Relaxed structures: CdPt5Pd2

Shear strain was applied to CdPt5Pd2 between [001] and [100]. The strain is the decrease of the right angle between them, in hundredths of a radian. Indices refer to the conventional cell of the ordered crystal (I4/mmm). On the tetragonal axes of the simpler crystal in which Cd and Pt aren't told apart, [001] is of the type <001> and [100] is of the type <110>. Only the atoms relaxed in the strained cells.

CdPt5Pd2 (I4/mmm), +1.8% shear strain between [001] and [100], relaxed in r2SCAN:
{"group": "C2/m", "cell": {"a": 16.3, "b": 3.957, "c": 3.957, "beta": 103.02}, "sites": [["Cd", "2a", 0, 0, 0], ["Pd", "4i", 0.2471, 0.5, 0.7473], ["Pt", "2d", 0, 0.5, 0.5], ["Pt", "4i", 0.1267, 0, 0.6268], ["Pt", "4i", 0.1268, 0.5, 0.128]]}

CdPt5Pd2 (I4/mmm), +3.6% shear strain between [001] and [100], relaxed in r2SCAN:
{"group": "C2/m", "cell": {"a": 16.232, "b": 3.957, "c": 3.958, "beta": 102.04}, "sites": [["Cd", "2a", 0, 0, 0], ["Pd", "4i", 0.2471, 0.5, 0.7476], ["Pt", "2d", 0, 0.5, 0.5], ["Pt", "4i", 0.1267, 0, 0.6269], ["Pt", "4i", 0.1269, 0.5, 0.1294]]}

CdPt5Pd2 (I4/mmm), +5.4% shear strain between [001] and [100], relaxed in r2SCAN:
{"group": "C2/m", "cell": {"a": 16.166, "b": 3.957, "c": 3.959, "beta": 101.06}, "sites": [["Cd", "2a", 0, 0, 0], ["Pd", "4i", 0.2472, 0.5, 0.7479], ["Pt", "2d", 0, 0.5, 0.5], ["Pt", "4i", 0.1267, 0, 0.627], ["Pt", "4i", 0.127, 0.5, 0.1309]]}
